Relaxed structures: ZrTiTe4

Sheets with different numbers of (100) layers were taken from layered ZrTiTe4, stacked as in the bulk. Indices refer to the conventional cell of the ordered crystal (C2/m). On the hexagonal axes of the simpler crystal in which Ti and Zr aren't told apart, (100) is of the type {0001}. Each sheet stands free in vacuum, and its atoms and in-plane lattice relaxed.

ZrTiTe4 (C2/m), relaxed in r2SCAN+D3(BJ) (VASP):
{"group": "C2/m", "cell": {"a": 14.895, "b": 3.878, "c": 13.442, "beta": 116.89}, "sites": [["Te", "4i", 0.1144, 0.5, 0.4729], ["Te", "4i", 0.1178, 0, 0.2166], ["Te", "4i", 0.1205, 0, 0.7353], ["Te", "4i", 0.1247, 0.5, 0.9794], ["Ti", "4i", 0.249, 0.5, 0.8775], ["Zr", "4i", 0.2493, 0, 0.6277]]}

ZrTiTe4 (C2/m), relaxed in rev-vdW-DF2 (VASP):
{"group": "C2/m", "cell": {"a": 14.776, "b": 3.84, "c": 13.325, "beta": 116.78}, "sites": [["Te", "4i", 0.1108, 0.5, 0.4715], ["Te", "4i", 0.1141, 0, 0.2151], ["Te", "4i", 0.1176, 0, 0.7336], ["Te", "4i", 0.1218, 0.5, 0.9778], ["Ti", "4i", 0.2494, 0.5, 0.8769], ["Zr", "4i", 0.2497, 0, 0.6273]]}

A sheet of ZrTiTe4 (C2/m), 1 layer, relaxed in r2SCAN+D3(BJ) (VASP):
12
Lattice="3.8917 0 0 0 13.428 0 0 0 16.6718" pbc="T T F"
Te 1.946 5.587 6.526
Te 0 2.123 6.581
Te 0 9.075 6.604
Te 1.946 12.32 6.665
Zr 0 6.76 8.32
Ti 1.946 10.115 8.32
Zr 1.946 3.314 8.352
Ti 0 13.387 8.352
Te 0 11.182 10.007
Te 1.946 0.999 10.068
Te 0 4.487 10.146
Te 1.946 7.951 10.091

A sheet of ZrTiTe4 (C2/m), 1 layer, relaxed in rev-vdW-DF2 (VASP):
12
Lattice="3.8208 0 0 0 13.2934 0 0 0 16.6718" pbc="T T F"
Te 0 2.084 6.524
Te 1.91 5.544 6.491
Te 0 8.977 6.587
Te 1.91 12.175 6.626
Zr 1.91 3.292 8.327
Zr 0 6.681 8.344
Ti 1.91 10.004 8.338
Ti 0 13.262 8.334
Te 0 11.092 10.046
Te 1.91 0.996 10.085
Te 1.91 7.889 10.148
Te 0 4.429 10.181

A sheet of ZrTiTe4 (C2/m), 2 layers, relaxed in r2SCAN+D3(BJ) (VASP):
24
Lattice="3.8863 0 0 0 13.4157 0 0 0 23.2675" pbc="T T F"
Te 0 2.106 6.517
Te 1.943 5.586 6.452
Te 0 9.081 6.556
Te 1.943 12.306 6.628
Zr 1.943 3.317 8.28
Zr 0 6.757 8.256
Ti 1.943 10.104 8.291
Ti 0 13.375 8.32
Te 1.943 1.017 10.013
Te 1.943 7.929 10.033
Te 0 11.171 9.968
Te 0 4.485 10.069
Te 0 2.228 13.199
Te 1.943 12.2 13.235
Te 1.943 5.696 13.255
Te 0 8.958 13.3
Ti 0 6.754 14.947
Zr 1.943 3.397 14.987
Ti 1.943 10.025 14.976
Zr 0 13.372 15.012
Te 1.943 7.823 16.639
Te 0 11.048 16.711
Te 1.943 1.127 16.815
Te 0 4.607 16.75

A sheet of ZrTiTe4 (C2/m), 2 layers, relaxed in rev-vdW-DF2 (VASP):
24
Lattice="3.8279 0 0 0 13.3021 0 0 0 23.2675" pbc="T T F"
Te 1.914 5.538 6.441
Te 0 2.067 6.501
Te 0 8.997 6.561
Te 1.914 12.183 6.626
Zr 1.914 3.294 8.293
Zr 0 6.685 8.291
Ti 1.914 10.002 8.334
Ti 0 13.264 8.344
Te 0 11.082 10.032
Te 1.914 1.014 10.066
Te 0 4.438 10.129
Te 1.914 7.86 10.103
Te 0 2.219 13.139
Te 1.914 5.643 13.201
Te 0 8.876 13.235
Te 1.914 12.098 13.165
Ti 0 6.694 14.924
Ti 1.914 9.957 14.934
Zr 1.914 3.363 14.975
Zr 0 13.274 14.977
Te 1.914 7.775 16.641
Te 0 10.962 16.707
Te 1.914 1.118 16.827
Te 0 4.59 16.766
